Relaxed structures: ScInGaN3

In ScInGaN3, every In atom was replaced by Al or Y. Each began in the structure of ScInGaN3, and the atoms and the lattice relaxed within its symmetry.

ScInGaN3 (P3m1), relaxed in LDA (Quantum ESPRESSO):
{"group": "P3m1", "cell": {"a": 3.137, "c": 7.561}, "sites": [["Ga", "1c", "2/3", "1/3", 0.6609], ["In", "1a", 0, 0, 0.9981], ["N", "1a", 0, 0, 0.5068], ["N", "1b", "1/3", "2/3", 0.8139], ["N", "1c", "2/3", "1/3", 0.1779], ["Sc", "1b", "1/3", "2/3", 0.3425]]}

ScYGaN3 (P3m1), held on the lattice of ScInGaN3, relaxed in PBEsol (VASP):
{"group": "P3m1", "cell": {"a": 3.167, "c": 7.641}, "sites": [["Ga", "1c", "2/3", "1/3", 0.6612], ["N", "1a", 0, 0, 0.5079], ["N", "1b", "1/3", "2/3", 0.8084], ["N", "1c", "2/3", "1/3", 0.18], ["Sc", "1b", "1/3", "2/3", 0.3491], ["Y", "1a", 0, 0, 0.9933]]}

ScYGaN3 (P3m1), held on the lattice of ScInGaN3, relaxed in LDA (Quantum ESPRESSO):
{"group": "P3m1", "cell": {"a": 3.137, "c": 7.56}, "sites": [["Ga", "1c", "2/3", "1/3", 0.6609], ["N", "1a", 0, 0, 0.5075], ["N", "1b", "1/3", "2/3", 0.8075], ["N", "1c", "2/3", "1/3", 0.1809], ["Sc", "1b", "1/3", "2/3", 0.3498], ["Y", "1a", 0, 0, 0.9934]]}
